Relaxed structures: Ge4SSeTe2

Hydrostatic pressure was applied to Ge4SSeTe2. The atoms and the lattice relaxed at each pressure.

Ge4SSeTe2 (C2/m), at 1 GPa, relaxed in LDA (VASP):
{"group": "C2/m", "cell": {"a": 13.095, "b": 3.979, "c": 6.892, "beta": 100.13}, "sites": [["Ge", "4i", 0.1123, 0.5, 0.3787], ["Ge", "4i", 0.115, 0, 0.8638], ["S", "2c", 0, 0, 0.5], ["Se", "2b", 0, 0.5, 0], ["Te", "4i", 0.2463, 0, 0.2493]]}

Ge4SSeTe2 (C2/m), at 2 GPa, relaxed in LDA (VASP):
{"group": "C2/m", "cell": {"a": 13.032, "b": 3.962, "c": 6.861, "beta": 100.12}, "sites": [["Ge", "4i", 0.1122, 0.5, 0.3789], ["Ge", "4i", 0.115, 0, 0.8637], ["S", "2c", 0, 0, 0.5], ["Se", "2b", 0, 0.5, 0], ["Te", "4i", 0.2462, 0, 0.2493]]}

Ge4SSeTe2 (C2/m), at 3 GPa, relaxed in LDA (VASP):
{"group": "C2/m", "cell": {"a": 12.97, "b": 3.944, "c": 6.832, "beta": 100.15}, "sites": [["Ge", "4i", 0.1121, 0.5, 0.3789], ["Ge", "4i", 0.1149, 0, 0.8636], ["S", "2c", 0, 0, 0.5], ["Se", "2b", 0, 0.5, 0], ["Te", "4i", 0.2462, 0, 0.2492]]}
